Relaxed structures: Sr2MgIr4Ge3

In Sr2MgIr4Ge3, one Mg atom in 4 was replaced by Li or Zn. All runs used one cell of 40 atoms, in which the atoms and the lattice relaxed.

Sr2MgIr4Ge3 (P-4m2), relaxed in r2SCAN:
{"group": "P-4m2", "cell": {"a": 4.229, "c": 10.6}, "sites": [["Ge", "1b", 0.5, 0.5, 0], ["Ge", "2g", 0, 0.5, 0.6233], ["Ir", "1c", 0.5, 0.5, 0.5], ["Ir", "1d", 0, 0, 0.5], ["Ir", "2g", 0, 0.5, 0.8606], ["Mg", "1a", 0, 0, 0], ["Sr", "2g", 0, 0.5, 0.253]]}

Sr2MgIr4Ge3 (P-4m2), relaxed in PBEsol:
{"group": "P-4m2", "cell": {"a": 4.201, "c": 10.575}, "sites": [["Ge", "1b", 0.5, 0.5, 0], ["Ge", "2g", 0, 0.5, 0.6244], ["Ir", "1c", 0.5, 0.5, 0.5], ["Ir", "1d", 0, 0, 0.5], ["Ir", "2g", 0, 0.5, 0.8602], ["Mg", "1a", 0, 0, 0], ["Sr", "2g", 0, 0.5, 0.2532]]}

Sr2MgIr4Ge3 (P-4m2), relaxed in HSE06:
{"group": "P-4m2", "cell": {"a": 4.225, "c": 10.564}, "sites": [["Ge", "1b", 0.5, 0.5, 0], ["Ge", "2g", 0, 0.5, 0.6227], ["Ir", "1c", 0.5, 0.5, 0.5], ["Ir", "1d", 0, 0, 0.5], ["Ir", "2g", 0, 0.5, 0.8604], ["Mg", "1a", 0, 0, 0], ["Sr", "2g", 0, 0.5, 0.253]]}

Sr2MgIr4Ge3 (P-4m2), relaxed in HSE03:
{"group": "P-4m2", "cell": {"a": 4.229, "c": 10.569}, "sites": [["Ge", "1b", 0.5, 0.5, 0], ["Ge", "2g", 0, 0.5, 0.6228], ["Ir", "1c", 0.5, 0.5, 0.5], ["Ir", "1d", 0, 0, 0.5], ["Ir", "2g", 0, 0.5, 0.8605], ["Mg", "1a", 0, 0, 0], ["Sr", "2g", 0, 0.5, 0.2531]]}

Li substituting for Mg in Sr2MgIr4Ge3 (P-4m2), 1 in 4, relaxed in r2SCAN:
{"group": "I-4m2", "cell": {"a": 8.451, "c": 21.078}, "sites": [["Ge", "8g", 0.2476, 0.2476, 0], ["Ge", "8i", 0, 0.2499, 0.812], ["Ge", "8i", 0, 0.2501, 0.312], ["Ir", "2c", 0, 0.5, 0.25], ["Ir", "2d", 0, 0.5, 0.75], ["Ir", "4e", 0, 0, 0.2499], ["Ir", "8h", 0.25, 0.25, 0.25], ["Ir", "8i", 0, 0.2465, 0.9312], ["Ir", "8i", 0, 0.251, 0.4309], ["Li", "2a", 0, 0, 0], ["Mg", "2b", 0, 0, 0.5], ["Mg", "4f", 0, 0.5, 0.5015], ["Sr", "8i", 0, 0.2483, 0.125], ["Sr", "8i", 0, 0.2516, 0.6259]]}

Li substituting for Mg in Sr2MgIr4Ge3 (P-4m2), 1 in 4, relaxed in PBEsol:
{"group": "I-4m2", "cell": {"a": 8.392, "c": 21.036}, "sites": [["Ge", "8g", 0.2474, 0.2474, 0], ["Ge", "8i", 0, 0.2499, 0.8126], ["Ge", "8i", 0, 0.2501, 0.3126], ["Ir", "2c", 0, 0.5, 0.25], ["Ir", "2d", 0, 0.5, 0.75], ["Ir", "4e", 0, 0, 0.25], ["Ir", "8h", 0.25, 0.25, 0.25], ["Ir", "8i", 0, 0.2452, 0.931], ["Ir", "8i", 0, 0.2513, 0.4308], ["Li", "2a", 0, 0, 0], ["Mg", "2b", 0, 0, 0.5], ["Mg", "4f", 0, 0.5, 0.5019], ["Sr", "8i", 0, 0.2487, 0.1252], ["Sr", "8i", 0, 0.2515, 0.626]]}

Li substituting for Mg in Sr2MgIr4Ge3 (P-4m2), 1 in 4, relaxed in HSE06:
{"group": "I-4m2", "cell": {"a": 8.444, "c": 20.999}, "sites": [["Ge", "8g", 0.2476, 0.2476, 0], ["Ge", "8i", 0, 0.2499, 0.8117], ["Ge", "8i", 0, 0.25, 0.3117], ["Ir", "2c", 0, 0.5, 0.25], ["Ir", "2d", 0, 0.5, 0.75], ["Ir", "4e", 0, 0, 0.25], ["Ir", "8h", 0.25, 0.25, 0.25], ["Ir", "8i", 0, 0.2461, 0.9311], ["Ir", "8i", 0, 0.2511, 0.4308], ["Li", "2a", 0, 0, 0], ["Mg", "2b", 0, 0, 0.5], ["Mg", "4f", 0, 0.5, 0.5016], ["Sr", "8i", 0, 0.2484, 0.1251], ["Sr", "8i", 0, 0.2517, 0.6259]]}

Li substituting for Mg in Sr2MgIr4Ge3 (P-4m2), 1 in 4, relaxed in HSE03:
{"group": "I-4m2", "cell": {"a": 8.452, "c": 21.012}, "sites": [["Ge", "8g", 0.2476, 0.2476, 0], ["Ge", "8i", 0, 0.2499, 0.8118], ["Ge", "8i", 0, 0.2501, 0.3117], ["Ir", "2c", 0, 0.5, 0.25], ["Ir", "2d", 0, 0.5, 0.75], ["Ir", "4e", 0, 0, 0.2499], ["Ir", "8h", 0.25, 0.25, 0.25], ["Ir", "8i", 0, 0.2461, 0.9312], ["Ir", "8i", 0, 0.2511, 0.4309], ["Li", "2a", 0, 0, 0], ["Mg", "2b", 0, 0, 0.5], ["Mg", "4f", 0, 0.5, 0.5016], ["Sr", "8i", 0, 0.2485, 0.1251], ["Sr", "8i", 0, 0.2517, 0.6259]]}

Zn substituting for Mg in Sr2MgIr4Ge3 (P-4m2), 1 in 4, relaxed in r2SCAN:
{"group": "I-4m2", "cell": {"a": 8.477, "c": 21.02}, "sites": [["Ge", "8g", 0.2482, 0.2482, 0.5], ["Ge", "8i", 0, 0.2498, 0.3116], ["Ge", "8i", 0, 0.2502, 0.8125], ["Ir", "2c", 0, 0.5, 0.25], ["Ir", "2d", 0, 0.5, 0.75], ["Ir", "4e", 0, 0, 0.2495], ["Ir", "8h", 0.2496, 0.2504, 0.75], ["Ir", "8i", 0, 0.2438, 0.9322], ["Ir", "8i", 0, 0.2508, 0.4309], ["Mg", "2b", 0, 0, 0.5], ["Mg", "4f", 0, 0.5, 0.5019], ["Sr", "8i", 0, 0.2499, 0.1253], ["Sr", "8i", 0, 0.2507, 0.6266], ["Zn", "2a", 0, 0, 0]]}

Zn substituting for Mg in Sr2MgIr4Ge3 (P-4m2), 1 in 4, relaxed in PBEsol:
{"group": "I-4m2", "cell": {"a": 8.418, "c": 20.979}, "sites": [["Ge", "8g", 0.2487, 0.2487, 0.5], ["Ge", "8i", 0, 0.2498, 0.3121], ["Ge", "8i", 0, 0.2502, 0.813], ["Ir", "2c", 0, 0.5, 0.25], ["Ir", "2d", 0, 0.5, 0.75], ["Ir", "4e", 0, 0, 0.2495], ["Ir", "8h", 0.2496, 0.2504, 0.75], ["Ir", "8i", 0, 0.2433, 0.9319], ["Ir", "8i", 0, 0.251, 0.4307], ["Mg", "2b", 0, 0, 0.5], ["Mg", "4f", 0, 0.5, 0.502], ["Sr", "8i", 0, 0.25, 0.1255], ["Sr", "8i", 0, 0.2505, 0.6267], ["Zn", "2a", 0, 0, 0]]}

Zn substituting for Mg in Sr2MgIr4Ge3 (P-4m2), 1 in 4, relaxed in HSE06:
{"group": "I-4m2", "cell": {"a": 8.466, "c": 20.97}, "sites": [["Ge", "8g", 0.2488, 0.2488, 0.5], ["Ge", "8i", 0, 0.2498, 0.3113], ["Ge", "8i", 0, 0.2502, 0.812], ["Ir", "2c", 0, 0.5, 0.25], ["Ir", "2d", 0, 0.5, 0.75], ["Ir", "4e", 0, 0, 0.2496], ["Ir", "8h", 0.2497, 0.2503, 0.75], ["Ir", "8i", 0, 0.2448, 0.9316], ["Ir", "8i", 0, 0.2509, 0.4308], ["Mg", "2b", 0, 0, 0.5], ["Mg", "4f", 0, 0.5, 0.5018], ["Sr", "8i", 0, 0.2499, 0.1254], ["Sr", "8i", 0, 0.2505, 0.6265], ["Zn", "2a", 0, 0, 0]]}

Zn substituting for Mg in Sr2MgIr4Ge3 (P-4m2), 1 in 4, relaxed in HSE03:
{"group": "I-4m2", "cell": {"a": 8.474, "c": 20.983}, "sites": [["Ge", "8g", 0.2487, 0.2487, 0.5], ["Ge", "8i", 0, 0.2498, 0.3114], ["Ge", "8i", 0, 0.2502, 0.8121], ["Ir", "2c", 0, 0.5, 0.25], ["Ir", "2d", 0, 0.5, 0.75], ["Ir", "4e", 0, 0, 0.2496], ["Ir", "8h", 0.2497, 0.2503, 0.75], ["Ir", "8i", 0, 0.2449, 0.9317], ["Ir", "8i", 0, 0.2509, 0.4308], ["Mg", "2b", 0, 0, 0.5], ["Mg", "4f", 0, 0.5, 0.5017], ["Sr", "8i", 0, 0.2499, 0.1255], ["Sr", "8i", 0, 0.2505, 0.6266], ["Zn", "2a", 0, 0, 0]]}
